Relaxed structures: WPd3

Films of WPd3 with (100) faces were cut to different thicknesses. Each has the bulk's composition, and bare surfaces. The in-plane lattice was held at the bulk's, and all atoms relaxed.

The (100) surface of WPd3 (I4/mmm), 3.8 Å film, relaxed in r2SCAN (VASP):
8
Lattice="7.9905 0 0 0 3.8542 0 0 0 14.9174" pbc="T T F"
Pd 0 1.927 6.057
Pd 2.353 0 6.543
Pd 5.637 0 6.543
W 3.995 1.927 7.217
W 0 0 7.7
Pd 1.642 1.927 8.375
Pd 6.348 1.927 8.375
Pd 3.995 0 8.861

The (100) surface of WPd3 (I4/mmm), 3.8 Å film, relaxed in PBEsol (GPAW):
8
Lattice="7.9142 0 0 0 3.8344 0 0 0 14.9174" pbc="T T F"
Pd 0 1.917 6.126
Pd 2.294 0 6.536
Pd 5.62 0 6.536
W 3.957 1.917 7.153
W 0 0 7.765
Pd 1.663 1.917 8.381
Pd 6.251 1.917 8.381
Pd 3.957 0 8.792

The (100) surface of WPd3 (I4/mmm), 5.8 Å film, relaxed in r2SCAN (VASP):
12
Lattice="7.9905 0 0 0 3.8542 0 0 0 16.8348" pbc="T T F"
Pd 2.163 0 6.448
Pd 5.828 0 6.448
Pd 0 1.927 6.566
W 3.995 1.927 6.628
W 0 0 8.417
Pd 3.995 0 8.417
Pd 2.016 1.927 8.417
Pd 5.975 1.927 8.417
W 3.995 1.927 10.207
Pd 0 1.927 10.269
Pd 2.163 0 10.387
Pd 5.828 0 10.387

The (100) surface of WPd3 (I4/mmm), 5.8 Å film, relaxed in PBEsol (GPAW):
12
Lattice="7.9142 0 0 0 3.8344 0 0 0 16.8348" pbc="T T F"
Pd 2.123 0 6.475
Pd 5.791 0 6.475
Pd 0 1.917 6.57
W 3.957 1.917 6.627
W 0 0 8.417
Pd 3.957 0 8.417
Pd 1.997 1.917 8.417
Pd 5.917 1.917 8.417
W 3.957 1.917 10.207
Pd 0 1.917 10.265
Pd 2.123 0 10.36
Pd 5.791 0 10.36

The (100) surface of WPd3 (I4/mmm), 7.7 Å film, relaxed in r2SCAN (VASP):
16
Lattice="7.9905 0 0 0 3.8542 0 0 0 18.7522" pbc="T T F"
Pd 0 1.927 6.444
Pd 2.216 0 6.458
Pd 5.775 0 6.458
W 3.995 1.927 6.708
W 0 0 8.145
Pd 2.025 1.927 8.389
Pd 5.965 1.927 8.389
Pd 3.995 0 8.562
Pd 0 1.927 10.19
Pd 1.97 0 10.363
Pd 6.02 0 10.363
W 3.995 1.927 10.607
W 0 0 12.044
Pd 3.995 0 12.308
Pd 1.779 1.927 12.294
Pd 6.211 1.927 12.294

The (100) surface of WPd3 (I4/mmm), 7.7 Å film, relaxed in PBEsol (GPAW):
16
Lattice="7.9142 0 0 0 3.8344 0 0 0 18.7522" pbc="T T F"
Pd 2.172 0 6.488
Pd 5.743 0 6.488
Pd 0 1.917 6.463
W 3.957 1.917 6.707
W 0 0 8.17
Pd 2.003 1.917 8.401
Pd 5.911 1.917 8.401
Pd 3.957 0 8.546
Pd 0 1.917 10.206
Pd 1.954 0 10.352
Pd 5.96 0 10.352
W 3.957 1.917 10.582
W 0 0 12.045
Pd 3.957 0 12.29
Pd 1.785 1.917 12.265
Pd 6.129 1.917 12.265
